Relaxed structures: KBeP

In KBeP, every K atom was replaced by Rb or Cs. Each began in the structure of KBeP, and the atoms and the lattice relaxed within its symmetry.

CsBeP (P63/mmc), relaxed in PBEsol (VASP):
{"group": "P6_3/mmc", "cell": {"a": 3.758, "c": 11.533}, "sites": [["Be", "2c", "1/3", "2/3", 0.25], ["Cs", "2a", 0, 0, 0], ["P", "2d", "1/3", "2/3", 0.75]]}

RbBeP (P63/mmc), held on the lattice of KBeP, relaxed in r2SCAN (VASP):
{"group": "P6_3/mmc", "cell": {"a": 3.739, "c": 10.304}, "sites": [["Be", "2c", "1/3", "2/3", 0.25], ["P", "2d", "1/3", "2/3", 0.75], ["Rb", "2a", 0, 0, 0]]}

RbBeP (P63/mmc), held on the lattice of KBeP, relaxed in PBEsol (VASP):
{"group": "P6_3/mmc", "cell": {"a": 3.724, "c": 10.184}, "sites": [["Be", "2c", "1/3", "2/3", 0.25], ["P", "2d", "1/3", "2/3", 0.75], ["Rb", "2a", 0, 0, 0]]}
